Monoclinic Ca2PdPtIn from first principles

Ca2PdPtIn was modelled from Ca2Pt2In (C2/c) by replacing 50% of the Pt by Pd in an ordered pattern.

How was it computed?
The geometry is from r2SCAN (500 eV cutoff) under symmetry constraints. Values from the hybrid HSE06 and PBEsol follow a separate relaxation.

Computing times, on virtual CPUs of a shared AMD EPYC server
Method | k-points | One run
r2SCAN | 7×7×5 | 3.4 min on 1 CPU
PBEsol | 7×7×5 | 2 min on 1 CPU
r2SCAN+SOC | 7×7×5 | 3.1 min on 4 CPUs
HSE06 | 7×7×5 | 87 s on 12 CPUs
One run is the wall time to compute the 10-atom cell from scratch, at fixed geometry with those k-points, plus any analysis of its bands, orbitals and charges, which differs between methods.

HSE06 tends to make a metal's bands too wide and its moments too large, so a GGA is often nearer to measurement. The density of states is a broadened average over interpolated bands, and can be 20% or more from the value at the Fermi level itself.

Where are the atoms?
The crystal is monoclinic, C2 (No. 5), with a = 10.141 Å, b = 5.702 Å, c = 8.137 Å, β = 104.7°. Its sites are Ca 4c (0.3491, 0.647, 0.102), 4c (0.3529, 0.352, 0.599); In 2a (0, 0.653, 0), 2b (0, 0.350, 1/2); Pd 4c (0.1337, 0.361, 0.252); Pt 4c (0.3637, 0.139, 0.246).

What does the calculation predict?
Formation energy (eV/atom): r2SCAN gives −0.883, HSE06 gives −0.901, PBEsol gives −0.790
Volume per atom (Å³): r2SCAN gives 22.76, HSE06 gives 23.07, PBEsol gives 22.19
Bulk modulus (GPa): r2SCAN gives 70, PBEsol gives 71
Density of states within 0.4 eV of E_F (states/eV per atom): r2SCAN gives 0.37, HSE06 gives 0.31, PBEsol gives 0.40
Shear modulus (GPa): r2SCAN gives 29, PBEsol gives 29
Debye temperature from elasticity (K): r2SCAN gives 236, PBEsol gives 235

It has no band gap in r2SCAN. It has none in HSE06 either.

What is known of its stability?
At 0 K, PBEsol finds no imaginary vibration at the zone centre. Its r2SCAN energy of mixing from Ca2Pt2In and Ca2Pd2In in the C2/c structure is −3 meV/atom.